Relaxed structures: ScAlN2

In ScAlN2, every Al atom was replaced by B, Ga or In. Each began in the structure of ScAlN2, and the atoms and the lattice relaxed within its symmetry.

ScBN2 (P-6m2), unstable to distortion according to a learned potential, relaxed in PBEsol (ABINIT):
{"group": "P-6m2", "cell": {"a": 3.31, "c": 4.322}, "sites": [["B", "1b", 0, 0, 0.5], ["N", "1a", 0, 0, 0], ["N", "1d", "1/3", "2/3", 0.5], ["Sc", "1c", "1/3", "2/3", 0]]}

ScGaN2 (P-6m2), unstable to distortion according to a learned potential, relaxed in PBEsol (ABINIT):
{"group": "P-6m2", "cell": {"a": 3.535, "c": 4.473}, "sites": [["Ga", "1b", 0, 0, 0.5], ["N", "1a", 0, 0, 0], ["N", "1d", "1/3", "2/3", 0.5], ["Sc", "1c", "1/3", "2/3", 0]]}

ScGaN2 (P-6m2), held on the lattice of ScAlN2, relaxed in PBEsol (ABINIT):
{"group": "P-6m2", "cell": {"a": 3.516, "c": 4.329}, "sites": [["Ga", "1b", 0, 0, 0.5], ["N", "1a", 0, 0, 0], ["N", "1d", "1/3", "2/3", 0.5], ["Sc", "1c", "1/3", "2/3", 0]]}
